Relaxed structures: SrRuO3

In SrRuO3, every Sr atom was replaced by Ba or Pb. Each began in the structure of SrRuO3, and the atoms and the lattice relaxed within its symmetry.

SrRuO3 (P21/m), relaxed in PBEsol (our DFT code):
{"group": "P2_1/m", "cell": {"a": 6.092, "b": 3.192, "c": 6.508, "beta": 103.51}, "sites": [["O", "2e", 0.1617, 0.75, 0.8967], ["O", "2e", 0.2236, 0.25, 0.5822], ["O", "2e", 0.4412, 0.25, 0.1865], ["Ru", "2e", 0.3615, 0.25, 0.8684], ["Sr", "2e", 0.1547, 0.75, 0.2969]]}

SrRuO3 (P21/m), relaxed in r2SCAN (our DFT code):
{"group": "P2_1/m", "cell": {"a": 6.152, "b": 3.202, "c": 6.552, "beta": 103.73}, "sites": [["O", "2e", 0.1617, 0.75, 0.8966], ["O", "2e", 0.2246, 0.25, 0.5836], ["O", "2e", 0.4407, 0.25, 0.1854], ["Ru", "2e", 0.3616, 0.25, 0.8684], ["Sr", "2e", 0.1552, 0.75, 0.2968]]}

SrRuO3 (P21/m), relaxed in LDA (VASP):
{"group": "P2_1/m", "cell": {"a": 6.019, "b": 3.17, "c": 6.469, "beta": 103.33}, "sites": [["O", "2e", 0.1608, 0.75, 0.8966], ["O", "2e", 0.2237, 0.25, 0.5818], ["O", "2e", 0.4408, 0.25, 0.1866], ["Ru", "2e", 0.3612, 0.25, 0.8684], ["Sr", "2e", 0.1557, 0.75, 0.2966]]}

SrRuO3 (P21/m), relaxed in SCAN+rVV10 (VASP):
{"group": "P2_1/m", "cell": {"a": 6.113, "b": 3.198, "c": 6.555, "beta": 103.7}, "sites": [["O", "2e", 0.1603, 0.75, 0.8966], ["O", "2e", 0.2254, 0.25, 0.584], ["O", "2e", 0.44, 0.25, 0.1855], ["Ru", "2e", 0.3613, 0.25, 0.8687], ["Sr", "2e", 0.1564, 0.75, 0.2969]]}

SrRuO3 (P21/m), relaxed in rSCAN (VASP):
{"group": "P2_1/m", "cell": {"a": 6.146, "b": 3.206, "c": 6.556, "beta": 103.69}, "sites": [["O", "2e", 0.1612, 0.75, 0.8965], ["O", "2e", 0.2248, 0.25, 0.5833], ["O", "2e", 0.4402, 0.25, 0.1851], ["Ru", "2e", 0.3616, 0.25, 0.8683], ["Sr", "2e", 0.1553, 0.75, 0.2965]]}

SrRuO3 (P21/m), relaxed in HSEsol (our DFT code):
{"group": "P2_1/m", "cell": {"a": 6.112, "b": 3.146, "c": 6.462, "beta": 103.79}, "sites": [["O", "2e", 0.1653, 0.75, 0.899], ["O", "2e", 0.2232, 0.25, 0.5855], ["O", "2e", 0.4412, 0.25, 0.1858], ["Ru", "2e", 0.3642, 0.25, 0.8705], ["Sr", "2e", 0.1517, 0.75, 0.2979]]}

BaRuO3 (P21/m), relaxed in HSE06 (our DFT code):
{"group": "P2_1/m", "cell": {"a": 6.44, "b": 3.233, "c": 6.845, "beta": 105.36}, "sites": [["Ba", "2e", 0.1571, 0.75, 0.3005], ["O", "2e", 0.1792, 0.75, 0.9007], ["O", "2e", 0.2283, 0.25, 0.6009], ["O", "2e", 0.4515, 0.25, 0.1767], ["Ru", "2e", 0.3669, 0.25, 0.8755]]}

BaRuO3 (P21/m), relaxed in PBEsol (our DFT code):
{"group": "P2_1/m", "cell": {"a": 6.329, "b": 3.249, "c": 6.832, "beta": 104.82}, "sites": [["Ba", "2e", 0.1604, 0.75, 0.299], ["O", "2e", 0.1746, 0.75, 0.8986], ["O", "2e", 0.2284, 0.25, 0.5971], ["O", "2e", 0.4512, 0.25, 0.1784], ["Ru", "2e", 0.3639, 0.25, 0.8734]]}

BaRuO3 (P21/m), relaxed in r2SCAN (our DFT code):
{"group": "P2_1/m", "cell": {"a": 6.405, "b": 3.266, "c": 6.894, "beta": 105.07}, "sites": [["Ba", "2e", 0.1613, 0.75, 0.2995], ["O", "2e", 0.1751, 0.75, 0.8989], ["O", "2e", 0.2298, 0.25, 0.5994], ["O", "2e", 0.4511, 0.25, 0.1769], ["Ru", "2e", 0.3642, 0.25, 0.8738]]}

BaRuO3 (P21/m), relaxed in LDA (VASP):
{"group": "P2_1/m", "cell": {"a": 6.256, "b": 3.225, "c": 6.784, "beta": 104.72}, "sites": [["Ba", "2e", 0.162, 0.75, 0.299], ["O", "2e", 0.1735, 0.75, 0.8986], ["O", "2e", 0.2277, 0.25, 0.5966], ["O", "2e", 0.4517, 0.25, 0.1789], ["Ru", "2e", 0.3632, 0.25, 0.8736]]}

BaRuO3 (P21/m), relaxed in SCAN+rVV10 (VASP):
{"group": "P2_1/m", "cell": {"a": 6.366, "b": 3.259, "c": 6.882, "beta": 105.02}, "sites": [["Ba", "2e", 0.1622, 0.75, 0.2998], ["O", "2e", 0.1739, 0.75, 0.8985], ["O", "2e", 0.2306, 0.25, 0.599], ["O", "2e", 0.4502, 0.25, 0.1772], ["Ru", "2e", 0.3643, 0.25, 0.8738]]}

BaRuO3 (P21/m), relaxed in rSCAN (VASP):
{"group": "P2_1/m", "cell": {"a": 6.395, "b": 3.269, "c": 6.885, "beta": 105.03}, "sites": [["Ba", "2e", 0.1616, 0.75, 0.2994], ["O", "2e", 0.1744, 0.75, 0.8987], ["O", "2e", 0.2295, 0.25, 0.5984], ["O", "2e", 0.4509, 0.25, 0.177], ["Ru", "2e", 0.3639, 0.25, 0.8735]]}

BaRuO3 (P21/m), relaxed in HSEsol (our DFT code):
{"group": "P2_1/m", "cell": {"a": 6.36, "b": 3.203, "c": 6.794, "beta": 105.21}, "sites": [["Ba", "2e", 0.1579, 0.75, 0.3003], ["O", "2e", 0.1782, 0.75, 0.9009], ["O", "2e", 0.2276, 0.25, 0.6007], ["O", "2e", 0.4515, 0.25, 0.1776], ["Ru", "2e", 0.3666, 0.25, 0.8757]]}

PbRuO3 (P21/m), relaxed in HSE06 (our DFT code) (doubtful: two programs disagree under PBEsol):
{"group": "P2_1/m", "cell": {"a": 6.657, "b": 3.146, "c": 6.75, "beta": 107.93}, "sites": [["O", "2e", 0.0889, 0.75, 0.8146], ["O", "2e", 0.1904, 0.75, 0.478], ["O", "2e", 0.4086, 0.25, 0.8159], ["Pb", "2e", 0.3253, 0.25, 0.1352], ["Ru", "2e", 0.114, 0.25, 0.6384]]}

PbRuO3 (P21/m), relaxed in PBEsol (our DFT code) (doubtful: two programs disagree under PBEsol):
{"group": "P2_1/m", "cell": {"a": 6.529, "b": 3.167, "c": 6.555, "beta": 105.5}, "sites": [["O", "2e", 0.1782, 0.75, 0.9113], ["O", "2e", 0.1911, 0.25, 0.5886], ["O", "2e", 0.4711, 0.25, 0.1936], ["Pb", "2e", 0.1436, 0.75, 0.3185], ["Ru", "2e", 0.3592, 0.25, 0.8831]]}

PbRuO3 (P21/m), relaxed in r2SCAN (our DFT code) (doubtful: two programs disagree under PBEsol):
{"group": "P2_1/m", "cell": {"a": 6.609, "b": 3.176, "c": 6.61, "beta": 106.37}, "sites": [["O", "2e", 0.089, 0.75, 0.8219], ["O", "2e", 0.1931, 0.75, 0.4743], ["O", "2e", 0.4106, 0.25, 0.8132], ["Pb", "2e", 0.3233, 0.25, 0.1445], ["Ru", "2e", 0.1158, 0.25, 0.6416]]}

PbRuO3 (P21/m), relaxed in LDA (VASP):
{"group": "P2_1/m", "cell": {"a": 6.327, "b": 3.153, "c": 6.468, "beta": 104.64}, "sites": [["O", "2e", 0.1712, 0.75, 0.9086], ["O", "2e", 0.1944, 0.25, 0.5864], ["O", "2e", 0.4655, 0.25, 0.1944], ["Pb", "2e", 0.1486, 0.75, 0.3134], ["Ru", "2e", 0.3581, 0.25, 0.8804]]}

PbRuO3 (P21/m), relaxed in SCAN+rVV10 (VASP):
{"group": "P2_1/m", "cell": {"a": 6.519, "b": 3.173, "c": 6.556, "beta": 105.82}, "sites": [["O", "2e", 0.1741, 0.75, 0.9115], ["O", "2e", 0.187, 0.25, 0.5891], ["O", "2e", 0.4733, 0.25, 0.1951], ["Pb", "2e", 0.1498, 0.75, 0.3214], ["Ru", "2e", 0.3567, 0.25, 0.8835]]}

PbRuO3 (P21/m), relaxed in rSCAN (VASP):
{"group": "P2_1/m", "cell": {"a": 6.49, "b": 3.18, "c": 6.553, "beta": 105.51}, "sites": [["O", "2e", 0.1727, 0.75, 0.9088], ["O", "2e", 0.1901, 0.25, 0.5868], ["O", "2e", 0.4686, 0.25, 0.1937], ["Pb", "2e", 0.1453, 0.75, 0.3181], ["Ru", "2e", 0.358, 0.25, 0.8817]]}

PbRuO3 (P21/m), relaxed in HSEsol (our DFT code):
{"group": "P2_1/m", "cell": {"a": 6.559, "b": 3.123, "c": 6.592, "beta": 107.03}, "sites": [["O", "2e", 0.0887, 0.75, 0.8184], ["O", "2e", 0.192, 0.75, 0.475], ["O", "2e", 0.409, 0.25, 0.8142], ["Pb", "2e", 0.3224, 0.25, 0.1394], ["Ru", "2e", 0.1148, 0.25, 0.6391]]}

BaRuO3 (P21/m), held on the lattice of SrRuO3, relaxed in HSE06 (our DFT code):
{"group": "P2_1/m", "cell": {"a": 6.191, "b": 3.172, "c": 6.514, "beta": 103.99}, "sites": [["Ba", "2e", 0.1632, 0.75, 0.3005], ["O", "2e", 0.1724, 0.75, 0.9047], ["O", "2e", 0.2217, 0.25, 0.5966], ["O", "2e", 0.4562, 0.25, 0.1897], ["Ru", "2e", 0.3634, 0.25, 0.8765]]}

BaRuO3 (P21/m), held on the lattice of SrRuO3, relaxed in PBEsol (our DFT code):
{"group": "P2_1/m", "cell": {"a": 6.092, "b": 3.192, "c": 6.508, "beta": 103.51}, "sites": [["Ba", "2e", 0.1674, 0.75, 0.3005], ["O", "2e", 0.1668, 0.75, 0.9034], ["O", "2e", 0.22, 0.25, 0.5936], ["O", "2e", 0.458, 0.25, 0.1917], ["Ru", "2e", 0.3595, 0.25, 0.8754]]}

BaRuO3 (P21/m), held on the lattice of SrRuO3, relaxed in r2SCAN (our DFT code):
{"group": "P2_1/m", "cell": {"a": 6.151, "b": 3.202, "c": 6.553, "beta": 103.74}, "sites": [["Ba", "2e", 0.1682, 0.75, 0.3017], ["O", "2e", 0.1676, 0.75, 0.9045], ["O", "2e", 0.2207, 0.25, 0.596], ["O", "2e", 0.458, 0.25, 0.1908], ["Ru", "2e", 0.3598, 0.25, 0.876]]}

BaRuO3 (P21/m), held on the lattice of SrRuO3, relaxed in LDA (VASP):
{"group": "P2_1/m", "cell": {"a": 6.02, "b": 3.17, "c": 6.469, "beta": 103.33}, "sites": [["Ba", "2e", 0.1694, 0.75, 0.3014], ["O", "2e", 0.165, 0.75, 0.9041], ["O", "2e", 0.219, 0.25, 0.5938], ["O", "2e", 0.459, 0.25, 0.1923], ["Ru", "2e", 0.3584, 0.25, 0.876]]}

BaRuO3 (P21/m), held on the lattice of SrRuO3, relaxed in SCAN+rVV10 (VASP):
{"group": "P2_1/m", "cell": {"a": 6.112, "b": 3.199, "c": 6.555, "beta": 103.7}, "sites": [["Ba", "2e", 0.1701, 0.75, 0.3029], ["O", "2e", 0.1654, 0.75, 0.905], ["O", "2e", 0.2198, 0.25, 0.5961], ["O", "2e", 0.4585, 0.25, 0.1913], ["Ru", "2e", 0.3587, 0.25, 0.8764]]}

BaRuO3 (P21/m), held on the lattice of SrRuO3, relaxed in rSCAN (VASP):
{"group": "P2_1/m", "cell": {"a": 6.146, "b": 3.206, "c": 6.555, "beta": 103.68}, "sites": [["Ba", "2e", 0.1683, 0.75, 0.3018], ["O", "2e", 0.1669, 0.75, 0.9044], ["O", "2e", 0.2206, 0.25, 0.5954], ["O", "2e", 0.4575, 0.25, 0.1906], ["Ru", "2e", 0.3596, 0.25, 0.8759]]}

BaRuO3 (P21/m), held on the lattice of SrRuO3, relaxed in HSEsol (our DFT code):
{"group": "P2_1/m", "cell": {"a": 6.112, "b": 3.146, "c": 6.462, "beta": 103.79}, "sites": [["Ba", "2e", 0.1645, 0.75, 0.301], ["O", "2e", 0.1708, 0.75, 0.9052], ["O", "2e", 0.2206, 0.25, 0.5966], ["O", "2e", 0.4571, 0.25, 0.1908], ["Ru", "2e", 0.3625, 0.25, 0.877]]}
